Relaxed structures: La2YSc

Films of La2YSc with (11-20) faces were cut to different thicknesses. Each has the bulk's composition, and bare surfaces. Indices refer to the conventional cell of the ordered crystal (R3m). The in-plane lattice was held at the bulk's, and all atoms relaxed.

La2YSc (R3m), relaxed in PBEsol:
{"group": "R3m", "cell": {"a": 3.52, "c": 34.013}, "sites": [["La", "3a", 0, 0, 0.827], ["La", "3a", 0, 0, 0.9999], ["Sc", "3a", 0, 0, 0.4122], ["Y", "3a", 0, 0, 0.5815]]}

The (11-20) surface of La2YSc (R3m), 3.5 Å film, relaxed in r2SCAN:
8
Lattice="11.7559 -0.0105 0 -1.1071 6.1655 0 0 0 14.7615" pbc="T T F"
La 5.141 2.794 6.187
Y 8.459 0.094 6.516
La -0.478 2.879 6.538
Sc 2.048 5.442 6.701
Sc 2.602 2.36 8.06
Y 7.905 3.177 8.246
La -1.032 5.961 8.224
La 4.587 5.877 8.574

The (11-20) surface of La2YSc (R3m), 3.5 Å film, relaxed in PBEsol:
8
Lattice="11.5181 0.0036 0 -1.0775 6.0005 0 0 0 14.7615" pbc="T T F"
La 5.065 2.727 6.226
Y 8.342 0.099 6.503
La 11.009 2.802 6.561
Sc 1.977 5.305 6.693
Sc 2.516 2.305 8.069
La 10.47 5.803 8.2
Y 7.803 3.099 8.258
La 4.527 5.728 8.535

The (11-20) surface of La2YSc (R3m), 5.3 Å film, relaxed in r2SCAN:
12
Lattice="11.7559 -0.0105 0 -1.1071 6.1655 0 0 0 16.523" pbc="T T F"
La 5.24 2.384 6.403
La 11.191 2.978 6.413
Y 8.513 0.287 6.535
Sc 1.944 5.628 6.743
Sc 2.356 2.561 8.261
Y 8.093 3.488 8.261
La 4.775 5.035 8.261
La -1.089 6.138 8.261
Sc 1.944 5.628 9.78
Y 8.513 0.287 9.988
La 5.24 2.384 10.12
La 11.191 2.978 10.11

The (11-20) surface of La2YSc (R3m), 5.3 Å film, relaxed in PBEsol:
12
Lattice="11.5181 0.0036 0 -1.0775 6.0005 0 0 0 16.523" pbc="T T F"
La 5.176 2.293 6.445
La 10.932 2.948 6.469
Y 8.359 0.302 6.561
Sc 1.896 5.485 6.776
Sc 2.304 2.484 8.261
Y 7.945 3.434 8.261
La 4.707 4.894 8.261
La 10.421 5.933 8.261
Sc 1.896 5.485 9.747
Y 8.359 0.302 9.962
La 5.176 2.293 10.078
La 10.932 2.948 10.054

The (11-20) surface of La2YSc (R3m), 7.0 Å film, relaxed in r2SCAN:
16
Lattice="11.7559 -0.0105 0 -1.1071 6.1655 0 0 0 18.2845" pbc="T T F"
La 5.141 2.624 6.234
La 11.219 2.97 6.434
Y 8.422 0.199 6.488
Sc 2.071 5.562 6.782
La 10.642 6.098 8.184
Sc 2.335 2.527 8.345
Y 8.152 3.447 8.296
La 4.76 5.138 8.51
La 5.314 2.055 9.774
Sc 1.782 5.61 9.939
Y 8.706 0.364 9.988
La 11.195 3.015 10.1
Sc 2.624 2.479 11.502
Y 7.869 3.282 11.796
La 10.666 6.053 11.85
La 4.588 5.707 12.05

The (11-20) surface of La2YSc (R3m), 7.0 Å film, relaxed in PBEsol:
16
Lattice="11.5181 0.0036 0 -1.0775 6.0005 0 0 0 18.2845" pbc="T T F"
La 5.079 2.509 6.356
Y 8.307 0.221 6.534
La 10.993 2.904 6.514
Sc 1.974 5.436 6.819
La 10.426 5.927 8.204
Y 7.999 3.377 8.324
Sc 2.266 2.435 8.376
La 4.665 5.058 8.5
La 5.203 2.058 9.784
Sc 1.728 5.435 9.909
Y 8.538 0.377 9.961
La 10.965 2.927 10.081
Sc 2.513 2.436 11.465
Y 7.769 3.221 11.75
La 10.454 5.905 11.771
La 4.541 5.509 11.928
